Crystal record: IrGe2 (Pnnm)

This crystal was built from PtGe2 (Pnnm) by replacing Pt by Ir.

How was it computed?
We optimised the atoms and lattice with plane-wave r2SCAN, keeping the symmetry. For comparison we relaxed it with the hybrid HSE06.

Computing times, on virtual CPUs of a shared AMD EPYC server
Method | k-points | One run
r2SCAN | 6×6×12 | 63 s on 1 CPU
r2SCAN+rVV10 | 6×6×12 | 36 s on 1 CPU
HSE06 | 5×5×10 | 42 s on 4 CPUs
HISS | 5×5×10 | 53 s on 4 CPUs
One run is the wall time to compute the 6-atom cell from scratch, at fixed geometry with those k-points, plus any analysis of its bands, orbitals and charges, which differs between methods.

The plasma energy is the unscreened one, from the bands' slopes on the Fermi surface, which was sampled on a fine grid of its own, and not on the k-mesh. It is not the plasmon's energy, which is shifted by transitions between bands. Among metals that have been measured, Drude fits to optical data mostly come within 10% of such values for simple and noble metals. They are up to about 40% lower for transition metals and their compounds, and lower still for strongly correlated ones. The mean over directions is a root mean square. Spin-orbit coupling can matter with Ir: in tests on metals with 5d elements, it lowered the plasma energy by 5% typically and 17% at most. The resistivity is only the part that phonons cause in a perfect, ordered crystal, by the Boltzmann equation with harmonic phonons and no thermal expansion. In tests, half of 74 compounds measured 1.1 to 2 times r2SCAN's value, or 1.2 to 2.1 times PBEsol's, in part from their defects. A quarter measured more, carbides often several times as much, and a few about a third less than was computed. Spin-orbit coupling is left out, and can matter with Ir: in tests with Ta, W, Re, Ir and Pt, leaving it out put the resistivity 4 to 36% low. The mean over directions is the inverse of the mean conductivity, and is near a polycrystal's value. HSE06 tends to make a metal's bands too wide and its moments too large, so a GGA is often nearer to measurement.

Where are the atoms?
The crystal is orthorhombic (Pnnm). Its primitive cell in extended XYZ format, in Å:
6
Lattice="5.8675 0 0 0 6.0371 0 0 0 2.9031" pbc="T T T"
Ge 1.043 2.287 0
Ge 4.824 3.75 0
Ge 3.977 0.732 1.452
Ge 1.89 5.305 1.452
Ir 0 0 0
Ir 2.934 3.019 1.452

What does the calculation predict?
Property | r2SCAN | HSE06
Formation energy (eV/atom) | −0.227 | −0.322
Volume per atom (Å³) | 17.14 | 16.96
Resistivity from phonons at 300 K (mean over directions), in μΩ cm | 28.9 | n/a
Drude plasma energy (mean over directions), in eV | 5.04 | n/a

It has no band gap in r2SCAN, and the states at the Fermi level are mainly Ge p and Ir d. It has none in HSE06 or HISS either. The machine-learned potential MACE-MPA-0 has no result, as it relaxes the parent to another structure.

What is known of its stability?
At 0 K, r2SCAN finds no imaginary vibration in a supercell of 96 atoms.